Bi2Mn2Ga2O9 (Pbam)

The starting structure is that of Bi2Fe2Ga2O9 (Pbam), with Fe replaced by Mn.

Method
VASP relaxed the atoms and the lattice in PBE+U, with PBE PAW potentials (O, Mn_pv, Ga_d, Bi), a 520 eV cutoff, Gaussian smearing of 0.05 eV, U = 3.9 eV on Mn d and 3×3×4 k-points along the computed cell's own vectors. r2SCAN was run once at that geometry, with no U, from the same starting spins. The spins are collinear and spin–orbit coupling is left out, so no moment has an orbital part. An atom's moment is the part within a sphere round it, so the atoms' moments needn't add up to the cell's. In a test, such moments on V to Ni lay typically 0.2 to 0.4 μB from measured ordered moments. In a test, a search of spin orders like the one below ended with antiparallel spins for three in four known antiferromagnets, and with parallel ones for seven in eight ferromagnets.

Computing times, on virtual CPUs of a shared Intel Xeon server
Method | k-points | Work | Runs | Total CPU time
PBE+U (VASP) | 3×3×4 | 1 cell of 30 atoms, relaxed | 7 | 3.6 h
r2SCAN (VASP) | 3×3×4 | 1 cell of 30 atoms, fixed geometry | 1 | 80 min
A total includes any relaxation, mostly from another method's geometry, and further runs for band edges, spin states, other properties or references, whose cells and meshes can differ.

A machine-learned potential finds that the relaxed structure, once disturbed, distorts and gains about 5 meV per atom or more. The PBE+U formation energy is against the pure elements, each relaxed by the same method but with no U on Mn. It includes the fitted corrections of Wang et al. (2021) that the Materials Project uses: −0.687 eV for each O and −1.668 eV for each Mn. In a test on known compounds, such values lay typically 0.05 eV per atom from measured enthalpies, and over 0.18 in one case of ten. It doesn't show whether the crystal is stable against other compounds.

Structure
The crystal is orthorhombic (Pbam). Its 30-atom cell in POSCAR format:
Bi2Mn2Ga2O9
1.0
8.0888 0 0
0 8.8461 0
0 0 5.9277
O Mn Ga Bi
18 4 4 4
Direct
0.627 0.7238 0.2426
0.373 0.2762 0.7574
0.127 0.7762 0.2426
0.3533 0.5589 0
0.6467 0.4411 0
0.127 0.7762 0.7574
0.373 0.2762 0.2426
0 0.5 0.5
0.873 0.2238 0.7574
0.8533 0.9411 0
0.3653 0.5793 0.5
0.8653 0.9207 0.5
0.1467 0.0589 0
0.1347 0.0793 0.5
0.5 0 0.5
0.6347 0.4207 0.5
0.627 0.7238 0.7574
0.873 0.2238 0.2426
0.5 0.5 0.7441
0 0 0.2559
0 0 0.7441
0.5 0.5 0.2559
0.6468 0.8454 0.5
0.8532 0.3454 0.5
0.1468 0.6546 0.5
0.3532 0.1546 0.5
0.6786 0.1892 0
0.3214 0.8108 0
0.1786 0.3108 0
0.8214 0.6892 0

Spin moments in μB, in the same order of atoms:
PBE+U: −0.03 0.03 0.03 0.00 0.00 −0.03 −0.03 0.00 −0.03 0.00 0.00 0.00 0.00 0.00 0.00 0.00 0.03 0.03 3.84 3.84 −3.84 −3.84 0.00 0.00 0.00 0.00 0.00 0.00 0.00 0.00
r2SCAN: −0.04 0.04 0.04 0.00 0.00 −0.04 −0.04 0.00 −0.04 0.00 0.00 0.00 0.00 0.00 0.00 0.00 0.04 0.04 3.70 3.70 −3.70 −3.70 0.00 0.00 0.00 0.00 0.00 0.00 0.00 0.00

Results
Net spin moment of the 30-atom cell: PBE+U gives 0.00 μB, r2SCAN gives 0.00 μB
Formation energy: PBE+U gives −1.977 eV/atom
Volume: PBE+U gives 14.14 Å³ per atom

In PBE+U the state given has antiparallel spins that cancel, and a gap at the computed k-points. Its spins started with sizes of 5 μB on Mn. The crystal was first relaxed from a start with parallel spins, and two other patterns of signs were then tried at that geometry. The lower lay 32 meV per atom of Mn below the first state, so it was relaxed in its turn and is the one given. The first had parallel spins, with a net moment of 16.00 μB for this cell. An order that wasn't tried may lie lower. The relaxation kept the symmetry of the atoms and their starting spins. Any distortions of under 0.02 Å were then averaged out.